Crystal record: Bi5SbTe5Se (P3m1)

Bi5SbTe5Se was modelled from Bi6Te5Se (P3m1; itself made from BiTe by substitution) by replacing 16.7% of the Bi by Sb in an ordered pattern.

Structure relaxed by PBE+D3(BJ) in the program Quantum ESPRESSO.

Computing times, on virtual CPUs of a shared server
Method | k-points | One run
PBE+D3(BJ) (Quantum ESPRESSO) | 7×7×1 | 3.6 min on 6 CPUs
HSE06+D3(BJ) (VASP) | 4×4×1 | not given
One run is the wall time to compute the 12-atom cell from scratch, at fixed geometry with those k-points, plus any analysis of its bands, orbitals and charges, which differs between methods.

The crystal is trigonal (P3m1). Its primitive cell in extended XYZ format, in Å:
12
Lattice="2.1847 -3.784 0 2.1847 3.784 0 0 0 23.534" pbc="T T T"
Se 2.185 1.261 18.62
Te 2.185 1.261 1.179
Te 2.185 -1.261 22.162
Te 0 0 15.095
Te 0 0 8.533
Te 2.185 -1.261 4.961
Sb 2.185 1.261 6.863
Bi 2.185 -1.261 16.855
Bi 0 0 20.424
Bi 0 0 2.926
Bi 2.185 -1.261 10.935
Bi 2.185 1.261 12.652

Sb has 6 Te at 3.03 to 3.16 Å.

Property | PBE+D3(BJ)
Formation energy (eV/atom) | −0.203
Volume per atom (Å³) | 32.42

It has no band gap in PBE+D3(BJ).

Its PBE+D3(BJ) energy of mixing from Bi6Te5Se and Sb6Te5Se in the P3m1 structure is +7 meV/atom.